Relaxed structures: HfZr2TiO8

Hydrostatic pressure was applied to HfZr2TiO8. The atoms and the lattice relaxed at each pressure.

HfZr2TiO8 (P-4m2), at 4 GPa, relaxed in PBEsol (GPAW):
{"group": "P-4m2", "cell": {"a": 3.51, "c": 10.185}, "sites": [["Hf", "1a", 0, 0, 0], ["O", "2g", 0, 0.5, 0.1025], ["O", "2g", 0, 0.5, 0.3544], ["O", "2g", 0, 0.5, 0.5904], ["O", "2g", 0, 0.5, 0.8486], ["Ti", "1d", 0, 0, 0.5], ["Zr", "2f", 0.5, 0.5, 0.254]]}

HfZr2TiO8 (P-4m2), at 8 GPa, relaxed in PBEsol (GPAW):
{"group": "P-4m2", "cell": {"a": 3.494, "c": 10.099}, "sites": [["Hf", "1a", 0, 0, 0], ["O", "2g", 0, 0.5, 0.1043], ["O", "2g", 0, 0.5, 0.3564], ["O", "2g", 0, 0.5, 0.5922], ["O", "2g", 0, 0.5, 0.8502], ["Ti", "1d", 0, 0, 0.5], ["Zr", "2f", 0.5, 0.5, 0.2542]]}

HfZr2TiO8 (P-4m2), at 16 GPa, relaxed in PBEsol (GPAW):
{"group": "P-4m2", "cell": {"a": 3.464, "c": 9.956}, "sites": [["Hf", "1a", 0, 0, 0], ["O", "2g", 0, 0.5, 0.1074], ["O", "2g", 0, 0.5, 0.3597], ["O", "2g", 0, 0.5, 0.5952], ["O", "2g", 0, 0.5, 0.853], ["Ti", "1d", 0, 0, 0.5], ["Zr", "2f", 0.5, 0.5, 0.2545]]}
